Relaxed structures: Nb6WZn

In Nb6WZn, every W atom was replaced by V, Mo or Ta. Each began in the structure of Nb6WZn, and the atoms and the lattice relaxed within its symmetry.

Nb6WZn (I4/mmm), relaxed in SG4 (VASP):
{"group": "I4/mmm", "cell": {"a": 4.594, "c": 12.833}, "sites": [["Nb", "4e", 0, 0, 0.2484], ["Nb", "8g", 0, 0.5, 0.1234], ["W", "2a", 0, 0, 0], ["Zn", "2b", 0, 0, 0.5]]}

Nb6WZn (I4/mmm), relaxed in HSEsol (our DFT code):
{"group": "I4/mmm", "cell": {"a": 4.575, "c": 12.878}, "sites": [["Nb", "4e", 0, 0, 0.2473], ["Nb", "8g", 0, 0.5, 0.1234], ["W", "2a", 0, 0, 0], ["Zn", "2b", 0, 0, 0.5]]}

Nb6WZn (I4/mmm), relaxed in HSE06 (our DFT code):
{"group": "I4/mmm", "cell": {"a": 4.605, "c": 12.993}, "sites": [["Nb", "4e", 0, 0, 0.2468], ["Nb", "8g", 0, 0.5, 0.1233], ["W", "2a", 0, 0, 0], ["Zn", "2b", 0, 0, 0.5]]}

Nb6VZn (I4/mmm), relaxed in PBEsol (our DFT code):
{"group": "I4/mmm", "cell": {"a": 4.59, "c": 12.599}, "sites": [["Nb", "4e", 0, 0, 0.245], ["Nb", "8g", 0, 0.5, 0.122], ["V", "2a", 0, 0, 0], ["Zn", "2b", 0, 0, 0.5]]}

Nb6VZn (I4/mmm), relaxed in SG4 (VASP):
{"group": "I4/mmm", "cell": {"a": 4.592, "c": 12.612}, "sites": [["Nb", "4e", 0, 0, 0.245], ["Nb", "8g", 0, 0.5, 0.122], ["V", "2a", 0, 0, 0], ["Zn", "2b", 0, 0, 0.5]]}

Nb6VZn (I4/mmm), relaxed in r2SCAN+SOC (our DFT code):
{"group": "I4/mmm", "cell": {"a": 4.629, "c": 12.734}, "sites": [["Nb", "4e", 0, 0, 0.2442], ["Nb", "8g", 0, 0.5, 0.1218], ["V", "2a", 0, 0, 0], ["Zn", "2b", 0, 0, 0.5]]}

Nb6VZn (I4/mmm), relaxed in HSEsol (our DFT code):
{"group": "I4/mmm", "cell": {"a": 4.572, "c": 12.652}, "sites": [["Nb", "4e", 0, 0, 0.243], ["Nb", "8g", 0, 0.5, 0.1217], ["V", "2a", 0, 0, 0], ["Zn", "2b", 0, 0, 0.5]]}

Nb6VZn (I4/mmm), relaxed in HSE06 (our DFT code):
{"group": "I4/mmm", "cell": {"a": 4.608, "c": 12.748}, "sites": [["Nb", "4e", 0, 0, 0.2428], ["Nb", "8g", 0, 0.5, 0.122], ["V", "2a", 0, 0, 0], ["Zn", "2b", 0, 0, 0.5]]}

Nb6MoZn (I4/mmm), relaxed in PBEsol (our DFT code):
{"group": "I4/mmm", "cell": {"a": 4.589, "c": 12.798}, "sites": [["Mo", "2a", 0, 0, 0], ["Nb", "4e", 0, 0, 0.2498], ["Nb", "8g", 0, 0.5, 0.1237], ["Zn", "2b", 0, 0, 0.5]]}

Nb6MoZn (I4/mmm), relaxed in SG4 (VASP):
{"group": "I4/mmm", "cell": {"a": 4.589, "c": 12.815}, "sites": [["Mo", "2a", 0, 0, 0], ["Nb", "4e", 0, 0, 0.2496], ["Nb", "8g", 0, 0.5, 0.1236], ["Zn", "2b", 0, 0, 0.5]]}

Nb6MoZn (I4/mmm), relaxed in r2SCAN+SOC (our DFT code):
{"group": "I4/mmm", "cell": {"a": 4.623, "c": 12.952}, "sites": [["Mo", "2a", 0, 0, 0], ["Nb", "4e", 0, 0, 0.2494], ["Nb", "8g", 0, 0.5, 0.1233], ["Zn", "2b", 0, 0, 0.5]]}

Nb6MoZn (I4/mmm), relaxed in HSEsol (our DFT code):
{"group": "I4/mmm", "cell": {"a": 4.574, "c": 12.825}, "sites": [["Mo", "2a", 0, 0, 0], ["Nb", "4e", 0, 0, 0.2497], ["Nb", "8g", 0, 0.5, 0.1238], ["Zn", "2b", 0, 0, 0.5]]}

Nb6MoZn (I4/mmm), relaxed in HSE06 (our DFT code):
{"group": "I4/mmm", "cell": {"a": 4.605, "c": 12.935}, "sites": [["Mo", "2a", 0, 0, 0], ["Nb", "4e", 0, 0, 0.2497], ["Nb", "8g", 0, 0.5, 0.1238], ["Zn", "2b", 0, 0, 0.5]]}

Nb6TaZn (I4/mmm), relaxed in PBEsol (our DFT code):
{"group": "I4/mmm", "cell": {"a": 4.613, "c": 12.93}, "sites": [["Nb", "4e", 0, 0, 0.2466], ["Nb", "8g", 0, 0.5, 0.1258], ["Ta", "2a", 0, 0, 0], ["Zn", "2b", 0, 0, 0.5]]}

Nb6TaZn (I4/mmm), relaxed in SG4 (VASP):
{"group": "I4/mmm", "cell": {"a": 4.615, "c": 12.947}, "sites": [["Nb", "4e", 0, 0, 0.2464], ["Nb", "8g", 0, 0.5, 0.1258], ["Ta", "2a", 0, 0, 0], ["Zn", "2b", 0, 0, 0.5]]}

Nb6TaZn (I4/mmm), relaxed in r2SCAN+SOC (our DFT code):
{"group": "I4/mmm", "cell": {"a": 4.652, "c": 13.063}, "sites": [["Nb", "4e", 0, 0, 0.2451], ["Nb", "8g", 0, 0.5, 0.1255], ["Ta", "2a", 0, 0, 0], ["Zn", "2b", 0, 0, 0.5]]}

Nb6TaZn (I4/mmm), relaxed in HSEsol (our DFT code):
{"group": "I4/mmm", "cell": {"a": 4.604, "c": 12.977}, "sites": [["Nb", "4e", 0, 0, 0.2442], ["Nb", "8g", 0, 0.5, 0.1261], ["Ta", "2a", 0, 0, 0], ["Zn", "2b", 0, 0, 0.5]]}

Nb6TaZn (I4/mmm), relaxed in HSE06 (our DFT code):
{"group": "I4/mmm", "cell": {"a": 4.641, "c": 13.072}, "sites": [["Nb", "4e", 0, 0, 0.2436], ["Nb", "8g", 0, 0.5, 0.1263], ["Ta", "2a", 0, 0, 0], ["Zn", "2b", 0, 0, 0.5]]}
